Relaxed structures: AgAl7

One point defect at a time was put into AgAl7: Ag vacancy; Al interstitial. The perfect cell has 32 atoms. Its lattice was held, and the atoms relaxed.

AgAl7 (P4/mmm), relaxed in PBEsol:
{"group": "P4/mmm", "cell": {"a": 4.021, "c": 8.049}, "sites": [["Ag", "1a", 0, 0, 0], ["Al", "1b", 0, 0, 0.5], ["Al", "1c", 0.5, 0.5, 0], ["Al", "1d", 0.5, 0.5, 0.5], ["Al", "4i", 0, 0.5, 0.2493]]}

AgAl7 (P4/mmm), relaxed in r2SCAN+D3(BJ)+SOC:
{"group": "P4/mmm", "cell": {"a": 3.985, "c": 7.989}, "sites": [["Ag", "1a", 0, 0, 0], ["Al", "1b", 0, 0, 0.5], ["Al", "1c", 0.5, 0.5, 0], ["Al", "1d", 0.5, 0.5, 0.5], ["Al", "4i", 0, 0.5, 0.2507]]}

A neutral Ag vacancy in AgAl7 (P4/mmm), 32-atom cell, relaxed in r2SCAN:
{"group": "I4/mmm", "cell": {"a": 8.02, "c": 16.084}, "sites": [["Ag", "2b", 0, 0, 0.5], ["Ag", "4c", 0, 0.5, 0], ["Al", "4d", 0, 0.5, 0.25], ["Al", "4e", 0, 0, 0.2489], ["Al", "8f", 0.25, 0.25, 0.25], ["Al", "8h", 0.245, 0.245, 0], ["Al", "16n", 0, 0.2461, 0.124], ["Al", "16n", 0, 0.2493, 0.3747]]}

A neutral Ag vacancy in AgAl7 (P4/mmm), 32-atom cell, relaxed in PBEsol:
{"group": "I4/mmm", "cell": {"a": 8.043, "c": 16.098}, "sites": [["Ag", "2b", 0, 0, 0.5], ["Ag", "4c", 0, 0.5, 0], ["Al", "4d", 0, 0.5, 0.25], ["Al", "4e", 0, 0, 0.2492], ["Al", "8f", 0.25, 0.25, 0.25], ["Al", "8h", 0.245, 0.245, 0], ["Al", "16n", 0, 0.2457, 0.1233], ["Al", "16n", 0, 0.2494, 0.3755]]}

A neutral Ag vacancy in AgAl7 (P4/mmm), 32-atom cell, relaxed in r2SCAN+D3(BJ)+SOC:
{"group": "I4/mmm", "cell": {"a": 7.969, "c": 15.978}, "sites": [["Ag", "2b", 0, 0, 0.5], ["Ag", "4c", 0, 0.5, 0], ["Al", "4d", 0, 0.5, 0.25], ["Al", "4e", 0, 0, 0.249], ["Al", "8f", 0.25, 0.25, 0.25], ["Al", "8h", 0.2447, 0.2447, 0], ["Al", "16n", 0, 0.2459, 0.124], ["Al", "16n", 0, 0.2494, 0.3747]]}

A neutral Al interstitial in AgAl7 (P4/mmm), 32-atom cell, relaxed in r2SCAN:
{"group": "Imm2", "cell": {"a": 8.02, "b": 16.084, "c": 8.02}, "sites": [["Ag", "2a", 0, 0, 0.4067], ["Ag", "2a", 0, 0, 0.7229], ["Ag", "2b", 0, 0.5, 0.5221], ["Ag", "2b", 0, 0.5, 0.9997], ["Al", "2a", 0, 0, 0.0337], ["Al", "4c", 0.199, 0.5, 0.2675], ["Al", "4c", 0.2315, 0.5, 0.7485], ["Al", "4d", 0, 0.1345, 0.2462], ["Al", "4d", 0, 0.1487, 0.7717], ["Al", "4d", 0, 0.251, 0.5106], ["Al", "4d", 0, 0.257, 0.0136], ["Al", "4d", 0, 0.3674, 0.2615], ["Al", "4d", 0, 0.3721, 0.7635], ["Al", "8e", 0.2414, 0.1215, 0.5135], ["Al", "8e", 0.2479, 0.3723, 0.5106], ["Al", "8e", 0.2481, 0.2462, 0.2631]]}

A neutral Al interstitial in AgAl7 (P4/mmm), 32-atom cell, relaxed in PBEsol:
{"group": "Imm2", "cell": {"a": 8.043, "b": 16.098, "c": 8.043}, "sites": [["Ag", "2a", 0, 0, 0.3951], ["Ag", "2a", 0, 0, 0.711], ["Ag", "2b", 0, 0.5, 0.0044], ["Ag", "2b", 0, 0.5, 0.521], ["Al", "2a", 0, 0, 0.027], ["Al", "4c", 0.2018, 0.5, 0.2705], ["Al", "4c", 0.2279, 0.5, 0.7482], ["Al", "4d", 0, 0.1357, 0.2433], ["Al", "4d", 0, 0.1478, 0.7757], ["Al", "4d", 0, 0.2504, 0.512], ["Al", "4d", 0, 0.2588, 0.0141], ["Al", "4d", 0, 0.3683, 0.262], ["Al", "4d", 0, 0.3728, 0.7651], ["Al", "8e", 0.2377, 0.119, 0.5144], ["Al", "8e", 0.2461, 0.3722, 0.5115], ["Al", "8e", 0.2484, 0.2464, 0.2641]]}

A neutral Al interstitial in AgAl7 (P4/mmm), 32-atom cell, relaxed in r2SCAN+D3(BJ)+SOC:
{"group": "Imm2", "cell": {"a": 7.969, "b": 15.978, "c": 7.969}, "sites": [["Ag", "2a", 0, 0, 0.4048], ["Ag", "2a", 0, 0, 0.7206], ["Ag", "2b", 0, 0.5, 0.0004], ["Ag", "2b", 0, 0.5, 0.522], ["Al", "2a", 0, 0, 0.0324], ["Al", "4c", 0.1996, 0.5, 0.2682], ["Al", "4c", 0.2311, 0.5, 0.7482], ["Al", "4d", 0, 0.1347, 0.2457], ["Al", "4d", 0, 0.1485, 0.7726], ["Al", "4d", 0, 0.2508, 0.5108], ["Al", "4d", 0, 0.2572, 0.0138], ["Al", "4d", 0, 0.3675, 0.2616], ["Al", "4d", 0, 0.372, 0.7637], ["Al", "8e", 0.2409, 0.1212, 0.5138], ["Al", "8e", 0.2477, 0.3721, 0.5106], ["Al", "8e", 0.2481, 0.2463, 0.2632]]}
